Relaxed structures: SrHN

Films of SrHN with (001) faces were cut to different thicknesses. Each has the bulk's composition, and bare surfaces. Indices refer to the conventional cell of the ordered crystal (Cmcm). The in-plane lattice was held at the bulk's, and all atoms relaxed.

SrHN (Cmcm), relaxed in HSE06 (our DFT code):
{"group": "Cmcm", "cell": {"a": 5.184, "b": 6.384, "c": 5.453}, "sites": [["H", "4c", 0, 0.3564, 0.25], ["N", "4c", 0, 0.1946, 0.25], ["Sr", "4c", 0, 0.1864, 0.75]]}

SrHN (Cmcm), relaxed in mBEEF (VASP):
{"group": "Cmcm", "cell": {"a": 5.206, "b": 6.456, "c": 5.492}, "sites": [["H", "4c", 0, 0.3536, 0.25], ["N", "4c", 0, 0.1933, 0.25], ["Sr", "4c", 0, 0.1862, 0.75]]}

The (001) surface of SrHN (Cmcm), 8.1 Å film, relaxed in HSE06 (our DFT code):
9
Lattice="4.1134 -0.0184 0 -0.8282 4.0292 0 0 0 18.4217" pbc="T T F"
H 0.527 2.919 5.662
N 0.276 3.125 6.643
Sr 3.244 0.693 6.662
N 3.284 0.661 9.211
H 2.485 1.316 9.211
Sr 0.267 3.132 9.211
Sr 3.244 0.693 11.759
N 0.276 3.125 11.779
H 0.527 2.919 12.76

The (001) surface of SrHN (Cmcm), 8.1 Å film, relaxed in PBEsol (our DFT code):
9
Lattice="4.0646 0 0 -0.8006 3.985 0 0 0 18.4217" pbc="T T F"
H 0.546 2.882 5.675
Sr 3.197 0.711 6.677
N 0.297 3.086 6.67
N 3.245 0.671 9.211
H 2.436 1.334 9.211
Sr 0.284 3.097 9.211
Sr 3.197 0.711 11.745
N 0.297 3.086 11.752
H 0.546 2.882 12.746

The (001) surface of SrHN (Cmcm), 8.1 Å film, relaxed in r2SCAN (our DFT code):
9
Lattice="4.0946 0.0107 0 -0.796 4.0165 0 0 0 18.4217" pbc="T T F"
H 0.56 2.906 5.657
N 0.313 3.108 6.643
Sr 3.214 0.732 6.652
N 3.265 0.691 9.211
H 2.463 1.347 9.211
Sr 0.297 3.122 9.211
Sr 3.214 0.732 11.769
N 0.313 3.108 11.779
H 0.56 2.906 12.765

The (001) surface of SrHN (Cmcm), 8.1 Å film, relaxed in mBEEF (VASP):
9
Lattice="4.1446 -0.0276 0 -0.8434 4.058 0 0 0 18.4217" pbc="T T F"
H 0.526 2.937 5.646
Sr 3.27 0.688 6.635
N 0.261 3.153 6.623
N 3.311 0.655 9.211
H 2.511 1.311 9.211
Sr 0.261 3.153 9.211
Sr 3.27 0.688 11.787
N 0.261 3.153 11.798
H 0.526 2.937 12.775

The (001) surface of SrHN (Cmcm), 10.8 Å film, relaxed in HSE06 (our DFT code):
12
Lattice="4.1134 -0.0184 0 -0.8282 4.0292 0 0 0 21.1325" pbc="T T F"
H 0.169 3.212 5.621
N -0.029 3.375 6.621
Sr 2.929 0.952 6.677
Sr 0.026 3.33 9.145
N 3.055 0.848 9.233
H 2.301 1.466 9.574
H 0.984 2.545 11.559
N 0.23 3.163 11.899
Sr 3.259 0.681 11.988
N 3.315 0.636 14.511
Sr 0.357 3.059 14.455
H 3.116 0.799 15.511

The (001) surface of SrHN (Cmcm), 10.8 Å film, relaxed in PBEsol (our DFT code):
12
Lattice="4.0646 0 0 -0.8006 3.985 0 0 0 21.1325" pbc="T T F"
H 0.159 3.199 5.639
Sr 2.865 0.983 6.702
N -0.025 3.35 6.656
N 3.006 0.867 9.242
Sr 0.04 3.297 9.154
H 2.25 1.487 9.615
H 1.014 2.498 11.518
N 0.258 3.118 11.89
Sr 3.224 0.688 11.979
Sr 0.399 3.002 14.43
N 3.289 0.635 14.476
H 3.105 0.786 15.493

The (001) surface of SrHN (Cmcm), 10.8 Å film, relaxed in r2SCAN (our DFT code):
12
Lattice="4.0946 0.0107 0 -0.796 4.0165 0 0 0 21.1325" pbc="T T F"
H 0.19 3.209 5.611
N 0.009 3.357 6.62
Sr 2.9 0.989 6.666
Sr 0.061 3.315 9.144
N 3.035 0.879 9.231
H 2.281 1.496 9.582
H 1.017 2.531 11.55
N 0.264 3.149 11.902
Sr 3.238 0.713 11.988
N 3.29 0.67 14.512
Sr 0.399 3.038 14.466
H 3.108 0.819 15.522

The (001) surface of SrHN (Cmcm), 10.8 Å film, relaxed in mBEEF (VASP):
12
Lattice="4.1446 -0.0276 0 -0.8434 4.058 0 0 0 21.1325" pbc="T T F"
H 0.173 3.226 5.596
Sr 2.963 0.94 6.638
N -0.039 3.399 6.594
Sr 0.024 3.348 9.136
N 3.088 0.837 9.216
H 2.328 1.46 9.538
H 0.973 2.57 11.595
N 0.213 3.193 11.916
Sr 3.277 0.683 11.996
N 3.34 0.631 14.538
Sr 0.338 3.09 14.495
H 3.128 0.805 15.536

The (001) surface of SrHN (Cmcm), 13.6 Å film, relaxed in HSE06 (our DFT code):
15
Lattice="4.1134 -0.0184 0 -0.8282 4.0292 0 0 0 23.8433" pbc="T T F"
H 0.377 3.042 5.619
N 0.172 3.21 6.617
Sr 3.132 0.785 6.662
N 3.242 0.696 9.217
Sr 0.214 3.176 9.15
H 2.469 1.329 9.479
Sr 3.371 0.59 11.922
H 1.101 2.449 11.922
N 0.302 3.104 11.922
H 2.469 1.329 14.364
N 3.242 0.696 14.627
Sr 0.214 3.176 14.693
Sr 3.132 0.785 17.181
N 0.172 3.21 17.226
H 0.377 3.042 18.224

The (001) surface of SrHN (Cmcm), 13.6 Å film, relaxed in PBEsol (our DFT code):
15
Lattice="4.0646 0 0 -0.8006 3.985 0 0 0 23.8433" pbc="T T F"
H 0.392 3.009 5.647
Sr 3.081 0.806 6.691
N 0.189 3.174 6.659
N 3.203 0.705 9.232
Sr 0.235 3.137 9.166
H 2.424 1.344 9.513
Sr 3.332 0.6 11.922
H 1.133 2.401 11.922
N 0.324 3.064 11.922
H 2.424 1.344 14.33
N 3.203 0.705 14.612
Sr 0.235 3.137 14.677
Sr 3.081 0.806 17.152
N 0.189 3.174 17.184
H 0.392 3.009 18.196

The (001) surface of SrHN (Cmcm), 13.6 Å film, relaxed in r2SCAN (our DFT code):
15
Lattice="4.0946 0.0107 0 -0.796 4.0165 0 0 0 23.8433" pbc="T T F"
H 0.405 3.033 5.607
Sr 3.103 0.823 6.647
N 0.21 3.193 6.612
Sr 0.248 3.161 9.145
N 3.222 0.725 9.21
H 2.449 1.358 9.486
Sr 3.348 0.622 11.922
H 1.135 2.435 11.922
N 0.334 3.091 11.922
H 2.449 1.358 14.357
N 3.222 0.725 14.633
Sr 0.248 3.161 14.698
Sr 3.103 0.823 17.197
N 0.21 3.193 17.231
H 0.405 3.033 18.236

The (001) surface of SrHN (Cmcm), 13.6 Å film, relaxed in mBEEF (VASP):
15
Lattice="4.1446 -0.0276 0 -0.8434 4.058 0 0 0 23.8433" pbc="T T F"
H 0.388 3.05 5.582
Sr 3.162 0.777 6.607
N 0.159 3.237 6.574
Sr 0.206 3.198 9.128
N 3.269 0.689 9.188
H 2.491 1.327 9.428
Sr 3.385 0.595 11.922
H 1.083 2.48 11.922
N 0.283 3.135 11.922
H 2.491 1.327 14.416
N 3.269 0.689 14.655
Sr 0.206 3.198 14.715
Sr 3.162 0.777 17.236
N 0.159 3.237 17.269
H 0.388 3.05 18.261

The (001) surface of SrHN (Cmcm), 16.3 Å film, relaxed in HSE06 (our DFT code):
18
Lattice="4.1134 -0.0184 0 -0.8282 4.0292 0 0 0 26.5541" pbc="T T F"
H 0.096 3.272 5.609
N -0.106 3.438 6.608
Sr 2.853 1.014 6.66
Sr -0.055 3.396 9.136
N 2.974 0.915 9.217
H 2.212 1.539 9.527
H 0.874 2.635 11.675
Sr 3.151 0.77 11.948
N 0.094 3.274 11.9
Sr 0.135 3.241 14.607
N 3.191 0.737 14.655
H 2.411 1.376 14.88
H 1.074 2.472 17.027
N 0.311 3.096 17.337
Sr 3.34 0.615 17.418
N 3.391 0.573 19.946
Sr 0.433 2.997 19.894
H 3.189 0.739 20.945

The (001) surface of SrHN (Cmcm), 16.3 Å film, relaxed in PBEsol (our DFT code):
18
Lattice="4.0646 0 0 -0.8006 3.985 0 0 0 26.5541" pbc="T T F"
H 0.043 3.294 5.643
Sr 2.75 1.077 6.703
N -0.14 3.444 6.66
N 2.89 0.962 9.245
Sr -0.076 3.392 9.159
H 2.129 1.586 9.601
H 0.875 2.612 11.608
N 0.099 3.249 11.904
Sr 3.09 0.798 11.963
N 3.165 0.736 14.65
Sr 0.174 3.187 14.591
H 2.389 1.373 14.946
H 1.135 2.399 16.954
N 0.374 3.023 17.309
Sr 3.34 0.593 17.395
N 3.404 0.541 19.894
Sr 0.514 2.908 19.851
H 3.221 0.691 20.911

The (001) surface of SrHN (Cmcm), 16.3 Å film, relaxed in r2SCAN (our DFT code):
18
Lattice="4.0946 0.0107 0 -0.796 4.0165 0 0 0 26.5541" pbc="T T F"
H 0.115 3.27 5.593
Sr 2.822 1.053 6.643
N -0.069 3.421 6.601
Sr -0.022 3.383 9.129
N 2.952 0.947 9.208
H 2.19 1.571 9.531
H 0.905 2.623 11.657
Sr 3.126 0.804 11.945
N 0.125 3.262 11.896
Sr 0.173 3.223 14.61
N 3.174 0.765 14.658
H 2.394 1.404 14.897
H 1.109 2.457 17.023
N 0.347 3.08 17.346
Sr 3.321 0.644 17.425
Sr 0.476 2.974 19.912
N 3.368 0.606 19.953
H 3.183 0.757 20.962

The (001) surface of SrHN (Cmcm), 16.3 Å film, relaxed in mBEEF (VASP):
18
Lattice="4.1446 -0.0276 0 -0.8434 4.058 0 0 0 26.5541" pbc="T T F"
H 0.112 3.276 5.558
Sr 2.896 0.995 6.594
N -0.106 3.454 6.554
Sr -0.049 3.408 9.101
N 3.014 0.898 9.174
H 2.246 1.527 9.464
H 0.871 2.654 11.689
Sr 3.177 0.765 11.931
N 0.086 3.297 11.891
Sr 0.125 3.265 14.623
N 3.215 0.733 14.663
H 2.43 1.376 14.865
H 1.055 2.503 17.091
N 0.287 3.132 17.38
Sr 3.351 0.623 17.453
N 3.407 0.576 20
Sr 0.405 3.035 19.96
H 3.19 0.755 20.996
